LuNi2P2C (I4/mmm)

LuNi2P2C was modelled from LuNi2B2C (I4/mmm) by replacing B by P.

How was it computed?
PBE: plane-wave DFT (VASP), gave the structure

Computing times, on virtual CPUs of a shared server
Method | k-points | One run
PBE (VASP) | 11×11×11 | 2.9 min on 1 CPU
r2SCAN (VASP) | 11×11×11 | 5.5 min on 4 CPUs
One run is the wall time to compute the 6-atom cell from scratch, at fixed geometry with those k-points, plus any analysis of its bands, orbitals and charges, which differs between methods.

A machine-learned potential finds that this structure, once disturbed, distorts and gains at least 11 meV per atom. The properties listed below are for a state with no moment on Ni. The formation energy's elemental references include diamond-cubic C and orthorhombic P. The plasma energy is the unscreened one, from the bands' slopes on the Fermi surface, which was sampled on a fine grid of its own, and not on the k-mesh. It is not the plasmon's energy, which is shifted by transitions between bands. Among metals that have been measured, Drude fits to optical data mostly come within 10% of such values for simple and noble metals. They are up to about 40% lower for transition metals and their compounds, and lower still for strongly correlated ones. The mean over directions is a root mean square. The product ρλ of resistivity and mean free path follows from the Fermi surface alone, which was sampled on a fine grid of its own, and not on the k-mesh. It assumes one mean free path λ for all electrons, and gives neither ρ nor λ by itself. The smaller it is, the less resistivity a thin film's or wire's surfaces add. As a guide to real films it is rough: among metals that have been measured, fits to resistivity against thickness match it for some, and are larger for most, at times tenfold. The mean over directions is a harmonic one.

Where are the atoms?
data_LuNi2P2C
_symmetry_space_group_name_H-M 'I4/mmm'
_symmetry_Int_Tables_number 139
_cell_length_a 3.661
_cell_length_b 3.661
_cell_length_c 11.876
_cell_angle_alpha 90
_cell_angle_beta 90
_cell_angle_gamma 90
loop_
_atom_site_label
_atom_site_fract_x
_atom_site_fract_y
_atom_site_fract_z
P1 0 0 0.3546
C1 0 0 0.5
Ni1 0 0.5 0.25
Lu1 0 0 0

What does the calculation predict?
Method | Formation energy (eV/atom) | Volume per atom (Å³) | Drude plasma energy (mean over directions), in eV | Resistivity times mean free path, ρλ (mean over directions), in 10⁻¹⁶ Ω m²
PBE | −0.509 | 13.26 | 4.40 | 11.9

It has no band gap in PBE.